Crystal record: Sc3ZnAl2 (P4/mmm)

The starting structure is a calculated one from the Alexandria database (agm003438101).

How was it computed?
The geometry is from r2SCAN (500 eV cutoff) under symmetry constraints. Values from PBEsol follow a separate relaxation.

Computing times, on virtual CPUs of a shared Intel Xeon server
Method | k-points | One run
r2SCAN | 12×12×4 | 43 s on 1 CPU
PBEsol | 12×12×4 | 26 s on 1 CPU
r2SCAN+rVV10+SOC | 12×12×4 | 2.3 min on 1 CPU
HSE06 | 10×10×3 | 57 s on 4 CPUs
One run is the wall time to compute the 6-atom cell from scratch, at fixed geometry with those k-points, plus any analysis of its bands, orbitals and charges, which differs between methods.

The plasma energy is the unscreened one, from the bands' slopes on the Fermi surface, which was sampled on a fine grid of its own, and not on the k-mesh. It is not the plasmon's energy, which is shifted by transitions between bands. Among metals that have been measured, Drude fits to optical data mostly come within 10% of such values for simple and noble metals. They are up to about 40% lower for transition metals and their compounds, and lower still for strongly correlated ones. The mean over directions is a root mean square. The resistivity is only the part that phonons cause in a perfect, ordered crystal, by the Boltzmann equation with harmonic phonons and no thermal expansion. In tests, half of 74 compounds measured 1.1 to 2 times r2SCAN's value, or 1.2 to 2.1 times PBEsol's, in part from their defects. A quarter measured more, carbides often several times as much, and a few about a third less than was computed. The mean over directions is the inverse of the mean conductivity, and is near a polycrystal's value.

Where are the atoms?
data_Sc3ZnAl2
_symmetry_space_group_name_H-M 'P4/mmm'
_symmetry_Int_Tables_number 123
_cell_length_a 3.313
_cell_length_b 3.313
_cell_length_c 10.375
_cell_angle_alpha 90
_cell_angle_beta 90
_cell_angle_gamma 90
loop_
_atom_site_label
_atom_site_fract_x
_atom_site_fract_y
_atom_site_fract_z
Al1 0.5 0.5 0.1715
Sc1 0 0 0
Sc2 0 0 0.3412
Zn1 0.5 0.5 0.5

What does the calculation predict?
Method | Formation energy (eV/atom) | Volume per atom (Å³) | Resistivity from phonons at 300 K (mean over directions), in μΩ cm | Drude plasma energy (mean over directions), in eV
r2SCAN | −0.478 | 18.97 | n/a | 3.43
PBEsol | −0.449 | 18.52 | 23.0 | 3.27

It has no band gap in r2SCAN, and the states at the Fermi level are mainly Sc d. It has none in HSE06 either.

What is known of its stability?
At 0 K, PBEsol finds no imaginary vibration in a supercell of 192 atoms.